Relaxed structures: InAl2NAs2

Biaxial strain was applied to InAl2NAs2 in the (001) plane. Positive strain is tensile. Indices refer to the conventional cell of the ordered crystal (I-4m2). The atoms and the rest of the lattice relaxed, so that the only stress is the imposed one.

InAl2NAs2 (I-4m2), relaxed in r2SCAN (VASP):
{"group": "I-4m2", "cell": {"a": 3.822, "c": 15.692}, "sites": [["Al", "4e", 0, 0, 0.2991], ["As", "4f", 0, 0.5, 0.1083], ["In", "2a", 0, 0, 0], ["N", "2d", 0, 0.5, 0.75]]}

InAl2NAs2 (I-4m2), relaxed in MS2 (VASP):
{"group": "I-4m2", "cell": {"a": 3.828, "c": 15.564}, "sites": [["Al", "4e", 0, 0, 0.2977], ["As", "4f", 0, 0.5, 0.109], ["In", "2a", 0, 0, 0], ["N", "2d", 0, 0.5, 0.75]]}

InAl2NAs2 (I-4m2), relaxed in SCAN+rVV10 (VASP):
{"group": "I-4m2", "cell": {"a": 3.813, "c": 15.581}, "sites": [["Al", "4e", 0, 0, 0.2984], ["As", "4f", 0, 0.5, 0.1083], ["In", "2a", 0, 0, 0], ["N", "2d", 0, 0.5, 0.75]]}

InAl2NAs2 (I-4m2), +1% biaxial strain in the (001) plane, relaxed in r2SCAN (VASP):
{"group": "I-4m2", "cell": {"a": 3.861, "c": 15.489}, "sites": [["Al", "4e", 0, 0, 0.2982], ["As", "4f", 0, 0.5, 0.1088], ["In", "2a", 0, 0, 0], ["N", "2d", 0, 0.5, 0.75]]}

InAl2NAs2 (I-4m2), +1% biaxial strain in the (001) plane, relaxed in PBEsol (VASP):
{"group": "I-4m2", "cell": {"a": 3.879, "c": 15.212}, "sites": [["Al", "4e", 0, 0, 0.2948], ["As", "4f", 0, 0.5, 0.1101], ["In", "2a", 0, 0, 0], ["N", "2d", 0, 0.5, 0.75]]}

InAl2NAs2 (I-4m2), +1% biaxial strain in the (001) plane, relaxed in MS2 (VASP):
{"group": "I-4m2", "cell": {"a": 3.866, "c": 15.357}, "sites": [["Al", "4e", 0, 0, 0.2966], ["As", "4f", 0, 0.5, 0.1096], ["In", "2a", 0, 0, 0], ["N", "2d", 0, 0.5, 0.75]]}

InAl2NAs2 (I-4m2), +1% biaxial strain in the (001) plane, relaxed in SCAN+rVV10 (VASP):
{"group": "I-4m2", "cell": {"a": 3.851, "c": 15.394}, "sites": [["Al", "4e", 0, 0, 0.2975], ["As", "4f", 0, 0.5, 0.1088], ["In", "2a", 0, 0, 0], ["N", "2d", 0, 0.5, 0.75]]}

InAl2NAs2 (I-4m2), +2% biaxial strain in the (001) plane, relaxed in r2SCAN (VASP):
{"group": "I-4m2", "cell": {"a": 3.899, "c": 15.299}, "sites": [["Al", "4e", 0, 0, 0.2972], ["As", "4f", 0, 0.5, 0.1094], ["In", "2a", 0, 0, 0], ["N", "2d", 0, 0.5, 0.75]]}

InAl2NAs2 (I-4m2), +2% biaxial strain in the (001) plane, relaxed in PBEsol (VASP):
{"group": "I-4m2", "cell": {"a": 3.918, "c": 15.005}, "sites": [["Al", "4e", 0, 0, 0.2935], ["As", "4f", 0, 0.5, 0.1108], ["In", "2a", 0, 0, 0], ["N", "2d", 0, 0.5, 0.75]]}

InAl2NAs2 (I-4m2), +2% biaxial strain in the (001) plane, relaxed in MS2 (VASP):
{"group": "I-4m2", "cell": {"a": 3.904, "c": 15.155}, "sites": [["Al", "4e", 0, 0, 0.2955], ["As", "4f", 0, 0.5, 0.1102], ["In", "2a", 0, 0, 0], ["N", "2d", 0, 0.5, 0.75]]}

InAl2NAs2 (I-4m2), +2% biaxial strain in the (001) plane, relaxed in SCAN+rVV10 (VASP):
{"group": "I-4m2", "cell": {"a": 3.889, "c": 15.186}, "sites": [["Al", "4e", 0, 0, 0.2964], ["As", "4f", 0, 0.5, 0.1094], ["In", "2a", 0, 0, 0], ["N", "2d", 0, 0.5, 0.75]]}

InAl2NAs2 (I-4m2), +3% biaxial strain in the (001) plane, relaxed in r2SCAN (VASP):
{"group": "I-4m2", "cell": {"a": 3.938, "c": 15.109}, "sites": [["Al", "4e", 0, 0, 0.2962], ["As", "4f", 0, 0.5, 0.11], ["In", "2a", 0, 0, 0], ["N", "2d", 0, 0.5, 0.75]]}

InAl2NAs2 (I-4m2), +3% biaxial strain in the (001) plane, relaxed in PBEsol (VASP):
{"group": "I-4m2", "cell": {"a": 3.956, "c": 14.796}, "sites": [["Al", "4e", 0, 0, 0.2921], ["As", "4f", 0, 0.5, 0.1116], ["In", "2a", 0, 0, 0], ["N", "2d", 0, 0.5, 0.75]]}

InAl2NAs2 (I-4m2), +3% biaxial strain in the (001) plane, relaxed in MS2 (VASP):
{"group": "I-4m2", "cell": {"a": 3.943, "c": 14.951}, "sites": [["Al", "4e", 0, 0, 0.2944], ["As", "4f", 0, 0.5, 0.1109], ["In", "2a", 0, 0, 0], ["N", "2d", 0, 0.5, 0.75]]}

InAl2NAs2 (I-4m2), +3% biaxial strain in the (001) plane, relaxed in SCAN+rVV10 (VASP):
{"group": "I-4m2", "cell": {"a": 3.927, "c": 14.982}, "sites": [["Al", "4e", 0, 0, 0.2952], ["As", "4f", 0, 0.5, 0.1101], ["In", "2a", 0, 0, 0], ["N", "2d", 0, 0.5, 0.75]]}

InAl2NAs2 (I-4m2), +3% biaxial strain in the (001) plane, other dimensions held, relaxed in r2SCAN (VASP):
{"group": "I-4m2", "cell": {"a": 3.938, "c": 15.686}, "sites": [["Al", "4e", 0, 0, 0.2994], ["As", "4f", 0, 0.5, 0.1084], ["In", "2a", 0, 0, 0], ["N", "2d", 0, 0.5, 0.75]]}

InAl2NAs2 (I-4m2), +3% biaxial strain in the (001) plane, other dimensions held, relaxed in PBEsol (VASP):
{"group": "I-4m2", "cell": {"a": 3.956, "c": 15.427}, "sites": [["Al", "4e", 0, 0, 0.2962], ["As", "4f", 0, 0.5, 0.1096], ["In", "2a", 0, 0, 0], ["N", "2d", 0, 0.5, 0.75]]}

InAl2NAs2 (I-4m2), +3% biaxial strain in the (001) plane, other dimensions held, relaxed in MS2 (VASP):
{"group": "I-4m2", "cell": {"a": 3.943, "c": 15.561}, "sites": [["Al", "4e", 0, 0, 0.298], ["As", "4f", 0, 0.5, 0.1091], ["In", "2a", 0, 0, 0], ["N", "2d", 0, 0.5, 0.75]]}

InAl2NAs2 (I-4m2), +3% biaxial strain in the (001) plane, other dimensions held, relaxed in SCAN+rVV10 (VASP):
{"group": "I-4m2", "cell": {"a": 3.927, "c": 15.582}, "sites": [["Al", "4e", 0, 0, 0.2987], ["As", "4f", 0, 0.5, 0.1084], ["In", "2a", 0, 0, 0], ["N", "2d", 0, 0.5, 0.75]]}
